Relaxed structures: Mg3Sc4Al

In Mg3Sc4Al, every Sc atom was replaced by Ti, Y or Zr. Each began in the structure of Mg3Sc4Al, and the atoms and the lattice relaxed within its symmetry.

Mg3Sc4Al (P4/mmm), relaxed in optB86b-vdW (VASP):
{"group": "P4/mmm", "cell": {"a": 3.5, "c": 14.204}, "sites": [["Al", "1d", 0.5, 0.5, 0.5], ["Mg", "1c", 0.5, 0.5, 0], ["Mg", "2h", 0.5, 0.5, 0.2572], ["Sc", "2g", 0, 0, 0.1295], ["Sc", "2g", 0, 0, 0.3855]]}

Mg3Sc4Al (P4/mmm), relaxed in rSCAN (VASP):
{"group": "P4/mmm", "cell": {"a": 3.519, "c": 14.276}, "sites": [["Al", "1d", 0.5, 0.5, 0.5], ["Mg", "1c", 0.5, 0.5, 0], ["Mg", "2h", 0.5, 0.5, 0.2576], ["Sc", "2g", 0, 0, 0.1293], ["Sc", "2g", 0, 0, 0.3861]]}

Mg3Sc4Al (P4/mmm), relaxed in mBEEF (VASP):
{"group": "P4/mmm", "cell": {"a": 3.546, "c": 14.087}, "sites": [["Al", "1d", 0.5, 0.5, 0.5], ["Mg", "1c", 0.5, 0.5, 0], ["Mg", "2h", 0.5, 0.5, 0.2554], ["Sc", "2g", 0, 0, 0.1264], ["Sc", "2g", 0, 0, 0.3842]]}

Mg3Sc4Al (P4/mmm), relaxed in HSE06 (our DFT code):
{"group": "P4/mmm", "cell": {"a": 3.509, "c": 14.412}, "sites": [["Al", "1d", 0.5, 0.5, 0.5], ["Mg", "1c", 0.5, 0.5, 0], ["Mg", "2h", 0.5, 0.5, 0.2593], ["Sc", "2g", 0, 0, 0.134], ["Sc", "2g", 0, 0, 0.3857]]}

Mg3Sc4Al (P4/mmm), relaxed in HISS (our DFT code):
{"group": "P4/mmm", "cell": {"a": 3.505, "c": 14.446}, "sites": [["Al", "1d", 0.5, 0.5, 0.5], ["Mg", "1c", 0.5, 0.5, 0], ["Mg", "2h", 0.5, 0.5, 0.2598], ["Sc", "2g", 0, 0, 0.1345], ["Sc", "2g", 0, 0, 0.3859]]}

Mg3Sc4Al (P4/mmm), relaxed in LDA (CP2K):
{"group": "P4/mmm", "cell": {"a": 3.411, "c": 14.465}, "sites": [["Al", "1d", 0.5, 0.5, 0.5], ["Mg", "1c", 0.5, 0.5, 0], ["Mg", "2h", 0.5, 0.5, 0.2587], ["Sc", "2g", 0, 0, 0.1306], ["Sc", "2g", 0, 0, 0.3886]]}

Mg3Ti4Al (P4/mmm), relaxed in PBEsol (our DFT code):
{"group": "P4/mmm", "cell": {"a": 3.275, "c": 13.175}, "sites": [["Al", "1d", 0.5, 0.5, 0.5], ["Mg", "1c", 0.5, 0.5, 0], ["Mg", "2h", 0.5, 0.5, 0.2564], ["Ti", "2g", 0, 0, 0.1299], ["Ti", "2g", 0, 0, 0.3841]]}

Mg3Ti4Al (P4/mmm), relaxed in optB86b-vdW (VASP):
{"group": "P4/mmm", "cell": {"a": 3.291, "c": 13.179}, "sites": [["Al", "1d", 0.5, 0.5, 0.5], ["Mg", "1c", 0.5, 0.5, 0], ["Mg", "2h", 0.5, 0.5, 0.256], ["Ti", "2g", 0, 0, 0.1298], ["Ti", "2g", 0, 0, 0.3835]]}

Mg3Ti4Al (P4/mmm), relaxed in rSCAN (VASP):
{"group": "P4/mmm", "cell": {"a": 3.288, "c": 13.263}, "sites": [["Al", "1d", 0.5, 0.5, 0.5], ["Mg", "1c", 0.5, 0.5, 0], ["Mg", "2h", 0.5, 0.5, 0.2559], ["Ti", "2g", 0, 0, 0.1296], ["Ti", "2g", 0, 0, 0.3838]]}

Mg3Ti4Al (P4/mmm), relaxed in mBEEF (VASP):
{"group": "P4/mmm", "cell": {"a": 3.297, "c": 13.121}, "sites": [["Al", "1d", 0.5, 0.5, 0.5], ["Mg", "1c", 0.5, 0.5, 0], ["Mg", "2h", 0.5, 0.5, 0.2563], ["Ti", "2g", 0, 0, 0.129], ["Ti", "2g", 0, 0, 0.3844]]}

Mg3Ti4Al (P4/mmm), relaxed in HSE06 (our DFT code):
{"group": "P4/mmm", "cell": {"a": 3.274, "c": 13.324}, "sites": [["Al", "1d", 0.5, 0.5, 0.5], ["Mg", "1c", 0.5, 0.5, 0], ["Mg", "2h", 0.5, 0.5, 0.2555], ["Ti", "2g", 0, 0, 0.1297], ["Ti", "2g", 0, 0, 0.3839]]}

Mg3Ti4Al (P4/mmm), relaxed in HISS (our DFT code):
{"group": "P4/mmm", "cell": {"a": 3.273, "c": 13.272}, "sites": [["Al", "1d", 0.5, 0.5, 0.5], ["Mg", "1c", 0.5, 0.5, 0], ["Mg", "2h", 0.5, 0.5, 0.2554], ["Ti", "2g", 0, 0, 0.1295], ["Ti", "2g", 0, 0, 0.384]]}

Mg3Y4Al (P4/mmm), relaxed in PBEsol (our DFT code):
{"group": "P4/mmm", "cell": {"a": 3.674, "c": 15.132}, "sites": [["Al", "1d", 0.5, 0.5, 0.5], ["Mg", "1c", 0.5, 0.5, 0], ["Mg", "2h", 0.5, 0.5, 0.2561], ["Y", "2g", 0, 0, 0.1289], ["Y", "2g", 0, 0, 0.3853]]}

Mg3Y4Al (P4/mmm), relaxed in optB86b-vdW (VASP):
{"group": "P4/mmm", "cell": {"a": 3.692, "c": 15.137}, "sites": [["Al", "1d", 0.5, 0.5, 0.5], ["Mg", "1c", 0.5, 0.5, 0], ["Mg", "2h", 0.5, 0.5, 0.2557], ["Y", "2g", 0, 0, 0.1288], ["Y", "2g", 0, 0, 0.3847]]}

Mg3Y4Al (P4/mmm), relaxed in rSCAN (VASP):
{"group": "P4/mmm", "cell": {"a": 3.736, "c": 15.145}, "sites": [["Al", "1d", 0.5, 0.5, 0.5], ["Mg", "1c", 0.5, 0.5, 0], ["Mg", "2h", 0.5, 0.5, 0.2561], ["Y", "2g", 0, 0, 0.1289], ["Y", "2g", 0, 0, 0.3849]]}

Mg3Y4Al (P4/mmm), relaxed in mBEEF (VASP):
{"group": "P4/mmm", "cell": {"a": 3.737, "c": 15.119}, "sites": [["Al", "1d", 0.5, 0.5, 0.5], ["Mg", "1c", 0.5, 0.5, 0], ["Mg", "2h", 0.5, 0.5, 0.2556], ["Y", "2g", 0, 0, 0.1289], ["Y", "2g", 0, 0, 0.3843]]}

Mg3Y4Al (P4/mmm), relaxed in HSE06 (our DFT code):
{"group": "P4/mmm", "cell": {"a": 3.742, "c": 15.172}, "sites": [["Al", "1d", 0.5, 0.5, 0.5], ["Mg", "1c", 0.5, 0.5, 0], ["Mg", "2h", 0.5, 0.5, 0.257], ["Y", "2g", 0, 0, 0.1314], ["Y", "2g", 0, 0, 0.3843]]}

Mg3Y4Al (P4/mmm), relaxed in HISS (our DFT code):
{"group": "P4/mmm", "cell": {"a": 3.74, "c": 15.243}, "sites": [["Al", "1d", 0.5, 0.5, 0.5], ["Mg", "1c", 0.5, 0.5, 0], ["Mg", "2h", 0.5, 0.5, 0.2577], ["Y", "2g", 0, 0, 0.1322], ["Y", "2g", 0, 0, 0.3847]]}

Mg3Y4Al (P4/mmm), relaxed in LDA (CP2K):
{"group": "P4/mmm", "cell": {"a": 3.63, "c": 15.101}, "sites": [["Al", "1d", 0.5, 0.5, 0.5], ["Mg", "1c", 0.5, 0.5, 0], ["Mg", "2h", 0.5, 0.5, 0.2571], ["Y", "2g", 0, 0, 0.1296], ["Y", "2g", 0, 0, 0.3865]]}

Mg3Zr4Al (P4/mmm), relaxed in r2SCAN (our DFT code):
{"group": "P4/mmm", "cell": {"a": 3.493, "c": 13.873}, "sites": [["Al", "1d", 0.5, 0.5, 0.5], ["Mg", "1c", 0.5, 0.5, 0], ["Mg", "2h", 0.5, 0.5, 0.2544], ["Zr", "2g", 0, 0, 0.1287], ["Zr", "2g", 0, 0, 0.3813]]}

Mg3Zr4Al (P4/mmm), relaxed in optB86b-vdW (VASP):
{"group": "P4/mmm", "cell": {"a": 3.494, "c": 13.655}, "sites": [["Al", "1d", 0.5, 0.5, 0.5], ["Mg", "1c", 0.5, 0.5, 0], ["Mg", "2h", 0.5, 0.5, 0.2544], ["Zr", "2g", 0, 0, 0.1286], ["Zr", "2g", 0, 0, 0.381]]}

Mg3Zr4Al (P4/mmm), relaxed in rSCAN (VASP):
{"group": "P4/mmm", "cell": {"a": 3.487, "c": 13.846}, "sites": [["Al", "1d", 0.5, 0.5, 0.5], ["Mg", "1c", 0.5, 0.5, 0], ["Mg", "2h", 0.5, 0.5, 0.2541], ["Zr", "2g", 0, 0, 0.1286], ["Zr", "2g", 0, 0, 0.381]]}

Mg3Zr4Al (P4/mmm), relaxed in mBEEF (VASP):
{"group": "P4/mmm", "cell": {"a": 3.474, "c": 13.802}, "sites": [["Al", "1d", 0.5, 0.5, 0.5], ["Mg", "1c", 0.5, 0.5, 0], ["Mg", "2h", 0.5, 0.5, 0.2545], ["Zr", "2g", 0, 0, 0.1287], ["Zr", "2g", 0, 0, 0.3814]]}

Mg3Zr4Al (P4/mmm), relaxed in HSE06 (our DFT code):
{"group": "P4/mmm", "cell": {"a": 3.478, "c": 13.886}, "sites": [["Al", "1d", 0.5, 0.5, 0.5], ["Mg", "1c", 0.5, 0.5, 0], ["Mg", "2h", 0.5, 0.5, 0.2538], ["Zr", "2g", 0, 0, 0.1288], ["Zr", "2g", 0, 0, 0.3811]]}

Mg3Zr4Al (P4/mmm), relaxed in HISS (our DFT code):
{"group": "P4/mmm", "cell": {"a": 3.472, "c": 13.928}, "sites": [["Al", "1d", 0.5, 0.5, 0.5], ["Mg", "1c", 0.5, 0.5, 0], ["Mg", "2h", 0.5, 0.5, 0.2537], ["Zr", "2g", 0, 0, 0.1288], ["Zr", "2g", 0, 0, 0.3811]]}

Mg3Ti4Al (P4/mmm), held on the lattice of Mg3Sc4Al, spin-polarized, relaxed in r2SCAN (our DFT code):
{"group": "P4/mmm", "cell": {"a": 3.524, "c": 14.277}, "sites": [["Al", "1d", 0.5, 0.5, 0.5], ["Mg", "1c", 0.5, 0.5, 0], ["Mg", "2h", 0.5, 0.5, 0.2664], ["Ti", "2g", 0, 0, 0.128], ["Ti", "2g", 0, 0, 0.4039]]}

Mg3Ti4Al (P4/mmm), held on the lattice of Mg3Sc4Al, spin-polarized, relaxed in PBEsol (our DFT code) (doubtful):
{"group": "P4/mmm", "cell": {"a": 3.484, "c": 14.216}, "sites": [["Al", "1d", 0.5, 0.5, 0.5], ["Mg", "1c", 0.5, 0.5, 0], ["Mg", "2h", 0.5, 0.5, 0.2641], ["Ti", "2g", 0, 0, 0.1314], ["Ti", "2g", 0, 0, 0.4]]}

Mg3Ti4Al (P4/mmm), held on the lattice of Mg3Sc4Al, spin-polarized, relaxed in optB86b-vdW (VASP):
{"group": "P4/mmm", "cell": {"a": 3.5, "c": 14.204}, "sites": [["Al", "1d", 0.5, 0.5, 0.5], ["Mg", "1c", 0.5, 0.5, 0], ["Mg", "2h", 0.5, 0.5, 0.263], ["Ti", "2g", 0, 0, 0.1306], ["Ti", "2g", 0, 0, 0.3987]]}

Mg3Ti4Al (P4/mmm), held on the lattice of Mg3Sc4Al, spin-polarized, relaxed in rSCAN (VASP):
{"group": "P4/mmm", "cell": {"a": 3.517, "c": 14.282}, "sites": [["Al", "1d", 0.5, 0.5, 0.5], ["Mg", "1c", 0.5, 0.5, 0], ["Mg", "2h", 0.5, 0.5, 0.2663], ["Ti", "2g", 0, 0, 0.128], ["Ti", "2g", 0, 0, 0.4042]]}

Mg3Ti4Al (P4/mmm), held on the lattice of Mg3Sc4Al, spin-polarized, relaxed in mBEEF (VASP) (doubtful):
{"group": "P4/mmm", "cell": {"a": 3.538, "c": 14.156}, "sites": [["Al", "1d", 0.5, 0.5, 0.5], ["Mg", "1c", 0.5, 0.5, 0], ["Mg", "2h", 0.5, 0.5, 0.2678], ["Ti", "2g", 0, 0, 0.1281], ["Ti", "2g", 0, 0, 0.406]]}

Mg3Ti4Al (P4/mmm), held on the lattice of Mg3Sc4Al, spin-polarized, relaxed in HSE06 (our DFT code):
{"group": "P4/mmm", "cell": {"a": 3.509, "c": 14.412}, "sites": [["Al", "1d", 0.5, 0.5, 0.5], ["Mg", "1c", 0.5, 0.5, 0], ["Mg", "2h", 0.5, 0.5, 0.2727], ["Ti", "2g", 0, 0, 0.1299], ["Ti", "2g", 0, 0, 0.4088]]}

Mg3Ti4Al (P4/mmm), held on the lattice of Mg3Sc4Al, spin-polarized, relaxed in HISS (our DFT code) (doubtful):
{"group": "P4/mmm", "cell": {"a": 3.505, "c": 14.448}, "sites": [["Al", "1d", 0.5, 0.5, 0.5], ["Mg", "1c", 0.5, 0.5, 0], ["Mg", "2h", 0.5, 0.5, 0.2899], ["Ti", "2g", 0, 0, 0.1532], ["Ti", "2g", 0, 0, 0.4111]]}
